TaW2Ti4Nb2 (C2/m)

This crystal was built from TaW2Mo6 (C2/m) by replacing 66.7% of the Mo by Ti in an ordered pattern, then replacing Mo by Nb.

How was it computed?
Our DFT code relaxed the cell in r2SCAN, with our DFT code's soft PAW datasets, plane waves to 500 eV, Gaussian smearing of 0.1 eV. That geometry also served for the hybrid HSE06 (our DFT code). A copy was also relaxed with PBEsol (our DFT code).

Computing times, on virtual CPUs of a shared AMD EPYC server
Method | k-points | One run
r2SCAN (our DFT code) | 8×8×7 | 2.7 min on 1 CPU
r2SCAN (VASP) | 8×8×7 | not given
PBEsol (our DFT code) | 8×8×7 | 1.7 min on 1 CPU
r2SCAN (our DFT code, second run) | 8×8×7 | 1.9 min on 1 CPU
HSE06 (our DFT code) | 8×8×7 | 2.9 min on 12 CPUs
One run is the wall time to compute the 9-atom cell from scratch, at fixed geometry with those k-points, plus any analysis of its bands, orbitals and charges, which differs between methods.

HSE06 tends to make a metal's bands too wide and its moments too large, so a GGA is often nearer to measurement. The density of states is a broadened average over interpolated bands, and can be 20% or more from the value at the Fermi level itself.

Where are the atoms?
data_TaW2Ti4Nb2
_symmetry_space_group_name_H-M 'C2/m'
_symmetry_Int_Tables_number 12
_cell_length_a 13.358
_cell_length_b 4.579
_cell_length_c 5.375
_cell_angle_alpha 90
_cell_angle_beta 111.79
_cell_angle_gamma 90
loop_
_atom_site_label
_atom_site_fract_x
_atom_site_fract_y
_atom_site_fract_z
Nb1 0.2165 0 0.0891
Ti1 0.3292 0 0.6482
Ti2 0.4422 0 0.2252
Ta1 0 0 0
W1 0.1045 0 0.55

What does the calculation predict?
Formation energy (eV/atom): r2SCAN gives 0.016, PBEsol gives 0.000
Volume per atom (Å³): r2SCAN gives 16.96, PBEsol gives 16.49
Bulk modulus (GPa): PBEsol gives 172
Density of states at E_F (states/eV per atom): r2SCAN gives 1.33, HSE06 gives 1.06, PBEsol gives 1.38
Shear modulus (GPa): PBEsol gives 56
Debye temperature from elasticity (K): PBEsol gives 307

It has no band gap in r2SCAN. It has none in HSE06 either.

What is known of its stability?
At 0 K, PBEsol finds no imaginary vibration at the zone centre.